HgSnCl6 (R-3)

This crystal was built from CdSnCl6 (R-3) by replacing Cd by Hg.

The geometry is from r2SCAN (our DFT code, 500 eV cutoff) under symmetry constraints. Values from the hybrid HSE06 (our DFT code), PBEsol (our DFT code) and the machine-learned potential SevenNet-l3i5 follow a separate relaxation.

Computing times, on virtual CPUs of a shared AMD EPYC server
Method | k-points | One run
r2SCAN (our DFT code) | 7×7×7 | 85 s on 1 CPU
r2SCAN (GPAW) | 7×7×7 | not given
PBEsol (our DFT code) | 7×7×7 | 79 s on 1 CPU
r2SCAN (our DFT code, second run) | 7×7×7 | 48 s on 1 CPU
TM (VASP) | 7×7×7 | not given
B1WC (VASP) | 3×3×3 | not given
HSE06 (our DFT code) | 7×7×7 | 40 s on 8 CPUs
HSE06 (VASP) | 6×6×6 | not given
SevenNet-l3i5 | n/a | under 1 s on 1 CPU
One run is the wall time to compute the 8-atom cell from scratch, at fixed geometry with those k-points, plus any analysis of its bands, orbitals and charges, which differs between methods. HSE06 (VASP) takes its exact exchange from every second k-point along each axis. Semilocal runs correct the energies, forces and stresses of B1WC (VASP) for a coarse k-mesh, and a single run's time leaves them out.

Spin-orbit coupling is left out of the properties listed below, though the crystal holds Hg.

Band gap (eV): r2SCAN gives 1.78, HSE06 gives 2.50, PBEsol gives 1.36
Formation energy (eV/atom): r2SCAN gives −0.953, HSE06 gives −0.822, PBEsol gives −0.825, SevenNet-l3i5 gives −0.772
Volume per atom (Å³): r2SCAN gives 25.56, HSE06 gives 26.13, PBEsol gives 25.04, SevenNet-l3i5 gives 26.50
Bulk modulus (GPa): PBEsol gives 23, SevenNet-l3i5 gives 22
Harmonic-mean electron mass (m_e): r2SCAN gives 0.439, HSE06 gives 0.446, PBEsol gives 0.396
Harmonic-mean hole mass (m_e): r2SCAN gives 1.63, HSE06 gives 1.55, PBEsol gives 1.60

In r2SCAN the gap is indirect; the valence edge is mainly Cl p; the conduction edge is mainly Cl p, Hg s and Sn s.

At 0 K, r2SCAN finds no imaginary vibration at the zone centre.

The crystal is trigonal (R-3). Its primitive cell in extended XYZ format, in Å:
8
Lattice="3.1803 1.8361 5.8353 -3.1803 1.8361 5.8353 0 -3.6723 5.8353" pbc="T T T"
Cl 2.021 0.067 10.155
Cl -2.021 -0.067 7.351
Cl -0.952 -1.783 10.155
Cl 0.952 1.783 7.351
Cl -1.068 1.717 10.155
Cl 1.068 -1.717 7.351
Hg 0 0 0
Sn 0 0 8.753

Sn has 6 Cl at 2.46 Å; Hg has 6 Cl at 2.69 Å.